Relaxed structures: HfZrTi2O8

The amount of V in HfZrTi2O8 was varied, by putting it in place of one Ti atom (site 1 of 2) in cells of 48 and 24 atoms. In each cell the atoms and the lattice relaxed.

HfZrTi2O8 (Cmm2), relaxed in r2SCAN:
{"group": "Cmm2", "cell": {"a": 6.674, "b": 6.687, "c": 6.204}, "sites": [["Hf", "2a", 0, 0, 0.7459], ["O", "4d", 0.1908, 0.5, 0.7355], ["O", "4d", 0.1993, 0.5, 0.2651], ["O", "4e", 0, 0.1892, 0.0124], ["O", "4e", 0, 0.1987, 0.4867], ["Ti", "2a", 0, 0, 0.2573], ["Ti", "2b", 0, 0.5, 0.4937], ["Zr", "2b", 0, 0.5, 0.0037]]}

V substituting for Ti (site 1 of 2) in HfZrTi2O8 (Cmm2), 12.5% V, spin-polarized, relaxed in r2SCAN:
{"group": "Fmm2", "cell": {"a": 13.313, "b": 13.363, "c": 12.411}, "sites": [["Hf", "4a", 0, 0, 0.3722], ["Hf", "4a", 0, 0, 0.8715], ["Hf", "8b", 0.25, 0.25, 0.3727], ["O", "8c", 0, 0.0943, 0.0058], ["O", "8c", 0, 0.0946, 0.5057], ["O", "8c", 0, 0.0985, 0.7421], ["O", "8c", 0, 0.101, 0.2448], ["O", "8d", 0.144, 0, 0.1324], ["O", "8d", 0.1529, 0, 0.6326], ["O", "8d", 0.155, 0, 0.8666], ["O", "8d", 0.1551, 0, 0.3692], ["O", "16e", 0.0955, 0.2492, 0.8679], ["O", "16e", 0.1001, 0.2498, 0.6324], ["O", "16e", 0.2489, 0.1501, 0.2434], ["O", "16e", 0.2491, 0.1552, 0.0061], ["Ti", "4a", 0, 0, 0.6298], ["Ti", "8b", 0.25, 0.25, 0.1282], ["Ti", "8c", 0, 0.2457, 0.2472], ["Ti", "8d", 0.25, 0, 0.7487], ["V", "4a", 0, 0, 0.1255], ["Zr", "8c", 0, 0.2498, 0.5023], ["Zr", "8d", 0.2491, 0, 0.0027]]}

V substituting for Ti (site 1 of 2) in HfZrTi2O8 (Cmm2), 12.5% V, spin-polarized, relaxed in PBEsol:
{"group": "Fmm2", "cell": {"a": 13.293, "b": 13.34, "c": 12.345}, "sites": [["Hf", "4a", 0, 0, 0.3717], ["Hf", "4a", 0, 0, 0.8724], ["Hf", "8b", 0.25, 0.25, 0.373], ["O", "8c", 0, 0.0945, 0.0067], ["O", "8c", 0, 0.0947, 0.5057], ["O", "8c", 0, 0.0986, 0.7423], ["O", "8c", 0, 0.101, 0.2437], ["O", "8d", 0.1445, 0, 0.1324], ["O", "8d", 0.1527, 0, 0.6326], ["O", "8d", 0.1549, 0, 0.8667], ["O", "8d", 0.155, 0, 0.3689], ["O", "16e", 0.0955, 0.2493, 0.8679], ["O", "16e", 0.1001, 0.2495, 0.6324], ["O", "16e", 0.2489, 0.1501, 0.2432], ["O", "16e", 0.249, 0.155, 0.0062], ["Ti", "4a", 0, 0, 0.6294], ["Ti", "8b", 0.25, 0.25, 0.1284], ["Ti", "8c", 0, 0.2467, 0.2471], ["Ti", "8d", 0.25, 0, 0.7483], ["V", "4a", 0, 0, 0.1267], ["Zr", "8c", 0, 0.2498, 0.5022], ["Zr", "8d", 0.2491, 0, 0.0025]]}

V substituting for Ti (site 1 of 2) in HfZrTi2O8 (Cmm2), 25% V, spin-polarized, relaxed in r2SCAN:
24
Lattice="0 6.6409 0 -6.669 0 0 3.3345 -3.3205 6.2028" pbc="T T T"
Zr 0 3.32 0.032
O -5.408 0 0.075
Zr -3.335 0 0.053
O -1.261 0 0.075
O -4.596 3.32 0.072
O -2.073 3.32 0.072
V 0 0 1.58
O -3.335 1.331 1.645
O 0 1.937 1.635
Ti -3.335 3.32 1.574
O 0 4.704 1.635
O -3.335 5.31 1.645
O -1.341 0 3.024
O 1.341 0 3.024
O -4.675 3.32 3.015
O -1.994 3.32 3.015
Ti -3.335 0 3.078
Ti 0 3.32 3.103
O 0 -2.061 4.557
O -3.335 -1.265 4.575
Hf 0 0 4.584
O -3.335 1.265 4.575
O 0 2.061 4.557
Hf -3.335 3.32 4.627

V substituting for Ti (site 1 of 2) in HfZrTi2O8 (Cmm2), 25% V, spin-polarized, relaxed in PBEsol:
24
Lattice="0 6.6395 0 -6.662 0 0 3.331 -3.3198 6.1607" pbc="T T T"
Zr -3.331 0 0.034
Zr 0 3.32 0.022
O -5.401 0 0.101
O -1.261 0 0.101
O -4.594 3.32 0.071
O -2.068 3.32 0.071
V 0 0 1.586
O -3.331 1.328 1.632
O 0 1.959 1.631
Ti -3.331 3.32 1.574
O 0 4.681 1.631
O -3.331 5.311 1.632
Ti -3.331 0 3.039
O -1.331 0 2.979
O 1.331 0 2.979
O -4.662 3.32 3
O -2 3.32 3
Ti 0 3.32 3.054
O 0 -2.055 4.526
O -3.331 -1.268 4.539
O -3.331 1.268 4.539
O 0 2.055 4.526
Hf 0 0 4.566
Hf -3.331 3.32 4.61
